Relaxed structures: GaAsP2Se6

Biaxial strain was applied to GaAsP2Se6 in the (100) plane. Positive strain is tensile. Indices refer to the conventional cell of the ordered crystal (P21). The atoms and the rest of the lattice relaxed, so that the only stress is the imposed one.

GaAsP2Se6 (P21), -2% biaxial strain in the (100) plane, relaxed in PBEsol (VASP):
{"group": "P2_1", "cell": {"a": 6.658, "b": 7.275, "c": 9.501, "beta": 91.75}, "sites": [["As", "2a", 0.2172, 0.1221, 0.4098], ["Ga", "2a", 0.2884, 0.878, 0.021], ["P", "2a", 0.1796, 0.3856, 0.8216], ["P", "2a", 0.3011, 0.6023, 0.6816], ["Se", "2a", 0.0696, 0.8248, 0.6824], ["Se", "2a", 0.105, 0.814, 0.302], ["Se", "2a", 0.1173, 0.5051, 0.0257], ["Se", "2a", 0.3891, 0.4846, 0.4815], ["Se", "2a", 0.3924, 0.1638, 0.8086], ["Se", "2a", 0.423, 0.2197, 0.2037]]}

GaAsP2Se6 (P21), -1% biaxial strain in the (100) plane, relaxed in PBEsol (VASP):
{"group": "P2_1", "cell": {"a": 6.624, "b": 7.35, "c": 9.598, "beta": 91.66}, "sites": [["As", "2a", 0.217, 0.1187, 0.4081], ["Ga", "2a", 0.2882, 0.8825, 0.0189], ["P", "2a", 0.18, 0.3863, 0.8215], ["P", "2a", 0.3013, 0.6006, 0.6816], ["Se", "2a", 0.0695, 0.821, 0.6835], ["Se", "2a", 0.1057, 0.8155, 0.3014], ["Se", "2a", 0.1188, 0.5077, 0.0229], ["Se", "2a", 0.3888, 0.4837, 0.4837], ["Se", "2a", 0.3915, 0.165, 0.8099], ["Se", "2a", 0.4223, 0.2191, 0.2058]]}

GaAsP2Se6 (P21), +1% biaxial strain in the (100) plane, relaxed in PBEsol (VASP):
{"group": "P2_1", "cell": {"a": 6.573, "b": 7.498, "c": 9.793, "beta": 91.56}, "sites": [["As", "2a", 0.2167, 0.1135, 0.4046], ["Ga", "2a", 0.2881, 0.8893, 0.0168], ["P", "2a", 0.1811, 0.3879, 0.8213], ["P", "2a", 0.3018, 0.5975, 0.682], ["Se", "2a", 0.0699, 0.8139, 0.6857], ["Se", "2a", 0.1066, 0.819, 0.3005], ["Se", "2a", 0.1217, 0.5113, 0.0174], ["Se", "2a", 0.3883, 0.4828, 0.4885], ["Se", "2a", 0.389, 0.167, 0.8126], ["Se", "2a", 0.4208, 0.2179, 0.2094]]}

GaAsP2Se6 (P21), +2% biaxial strain in the (100) plane, relaxed in PBEsol (VASP):
{"group": "P2_1", "cell": {"a": 6.551, "b": 7.572, "c": 9.889, "beta": 91.57}, "sites": [["As", "2a", 0.2164, 0.1112, 0.4028], ["Ga", "2a", 0.2878, 0.8926, 0.015], ["P", "2a", 0.1814, 0.3886, 0.8212], ["P", "2a", 0.3023, 0.596, 0.6824], ["Se", "2a", 0.0704, 0.8105, 0.6869], ["Se", "2a", 0.107, 0.8206, 0.3], ["Se", "2a", 0.123, 0.5129, 0.0148], ["Se", "2a", 0.3878, 0.1682, 0.814], ["Se", "2a", 0.3882, 0.4823, 0.4911], ["Se", "2a", 0.4199, 0.2172, 0.2109]]}

GaAsP2Se6 (P21), +2% biaxial strain in the (100) plane, other dimensions held, relaxed in PBEsol (VASP):
{"group": "P2_1", "cell": {"a": 6.597, "b": 7.572, "c": 9.89, "beta": 91.62}, "sites": [["As", "2a", 0.2175, 0.1117, 0.401], ["Ga", "2a", 0.2852, 0.8923, 0.0158], ["P", "2a", 0.1817, 0.3886, 0.8215], ["P", "2a", 0.3015, 0.5958, 0.6823], ["Se", "2a", 0.0694, 0.8094, 0.6871], ["Se", "2a", 0.1061, 0.8213, 0.2992], ["Se", "2a", 0.1238, 0.5121, 0.0154], ["Se", "2a", 0.3869, 0.1686, 0.8141], ["Se", "2a", 0.388, 0.4829, 0.4911], ["Se", "2a", 0.4228, 0.2172, 0.2102]]}
